Crystal record: W3TaSe6Te2 (Pmm2)

W3TaSe6Te2 was built from W3MoSe6Te2 (Pmm2; itself made from WSe2 by substitution) by replacing Mo by Ta.

The geometry is from PBE+D3(BJ) (VASP, 450 eV cutoff) under symmetry constraints.

Computing times, on virtual CPUs of a shared server
Method | k-points | One run
PBE+D3(BJ) (VASP) | 10×3×6 | 3.8 min on 4 CPUs
r2SCAN+rVV10 (VASP) | 10×3×6 | 4.3 min on 8 CPUs
One run is the wall time to compute the 12-atom cell from scratch, at fixed geometry with those k-points, plus any analysis of its bands, orbitals and charges, which differs between methods.

The density of states is a broadened average over interpolated bands, and can be 20% or more from the value at the Fermi level itself. The orbitals' densities at the program's own Fermi level add up to more than the PBE+D3(BJ) density of states. Two such values in three are over 10% too low, and some by half.

The crystal is orthorhombic (Pmm2). Its primitive cell in JSON:
{"lattice_angstrom": [[3.3718, 0.0, 0.0], [0.0, 13.0029, 0.0], [0.0, 0.0, 5.8479]], "species": ["Se", "Se", "Se", "Se", "Se", "Se", "Ta", "Te", "Te", "W", "W", "W"], "fractional": [[0.0, 0.8731, 0.1654], [0.0, 0.1269, 0.1654], [0.5, 0.8727, 0.6669], [0.0, 0.3663, 0.8339], [0.5, 0.1273, 0.6669], [0.0, 0.6337, 0.8339], [0.5, 0.5, 0.6868], [0.5, 0.3587, 0.3328], [0.5, 0.6413, 0.3328], [0.5, 0.0, 0.3334], [0.0, 0.5, 0.1497], [0.0, 0.0, 0.8324]]}

Formation energy (eV/atom): PBE+D3(BJ) gives −0.472
Volume per atom (Å³): PBE+D3(BJ) gives 21.37
Density of states within 0.4 eV of E_F (states/eV per atom): PBE+D3(BJ) gives 0.27

It has no band gap in PBE+D3(BJ), and the states at the Fermi level are mainly W d and Ta d.